Crystal record: Na6CuS4 (P63mc)

Na6CuS4 was modelled from Na6FeS4 (P63mc) by replacing Fe by Cu.

How was it computed?
Structure relaxed by r2SCAN in the program VASP. Also run on that structure: SOGGA (VASP). Relaxed separately: PBEsol (VASP) and the machine-learned potential PET-OMat-S.

Computing times, on virtual CPUs of a shared Intel Xeon server
Method | k-points | One run
r2SCAN (VASP) | 4×4×5 | not given
r2SCAN (GPAW) | 4×4×5 | 6.7 min on 8 CPUs
PBEsol (VASP) | 4×4×5 | not given
SOGGA (VASP) | 4×4×5 | not given
HSE06 (VASP) | 4×4×6 | not given
PET-OMat-S | n/a | under 1 s on 1 CPU
PBEsol+DMFT (w2dynamics) | 6×4×4 | not given
One run is the wall time to compute the 22-atom cell from scratch, at fixed geometry with those k-points, plus any analysis of its bands, orbitals and charges, which differs between methods. HSE06 (VASP) takes its exact exchange from every second k-point along each axis. DMFT's k-points and times are for primitive cells, which can have fewer atoms, and one run covers its bands and all the iterations of its loop.

r2SCAN tends to overstate a metal's moments. The formation energy's elemental references include the S8 molecule. SOGGA is a GGA for solids, which keeps the gradient expansion to second order. The density of states is a broadened average over interpolated bands, and can be 20% or more from the value at the Fermi level itself. The spins were started parallel, and another order may lie lower.

Where are the atoms?
{"space_group": "P63mc (No. 186)", "abc_angstrom": [8.897, 8.897, 6.689], "angles": [90, 90, 120], "sites": [["Na", "6c", 0.1459, 0.2918, 0.0068], ["Na", "6c", 0.0519, 0.526, 0.3285], ["S", "2b", 0.3333, 0.6667, 0.0488], ["S", "6c", 0.3766, 0.1883, 0.1045], ["Cu", "2b", 0.6667, 0.3333, 0.2051]]}

What is known of its stability?
At 0 K, PET-OMat-S finds no imaginary vibration in a supercell of 44 atoms.

What does the calculation predict?
Property | r2SCAN | PBEsol | PET-OMat-S | SOGGA
Formation energy (eV/atom) | −1.083 | −0.889 | −0.897 | n/a
Spin moment per atom (μB) | 0.09 | 0.08 | n/a | 0.08
Volume per atom (Å³) | 20.84 | 20.78 | 21.43 | n/a
Bulk modulus (GPa) | n/a | n/a | 32 | n/a
Density of states within 0.4 eV of E_F (states/eV per atom) | 0.36 | 0.52 | n/a | 0.51

It has no band gap in r2SCAN, and the states at the Fermi level are mainly Cu d and S p. Dynamical mean-field theory (PBEsol+DMFT in w2dynamics; U = 9.4 eV and J = 0.98 eV on Cu d; a static U of 3 eV on S p) describes the paramagnet at 600 K. Such results depend on U and J, and some true Mott insulators stay metals. The paramagnet is a Fermi liquid. It has a mass enhancement of 1.1 and no large unscreened d moment.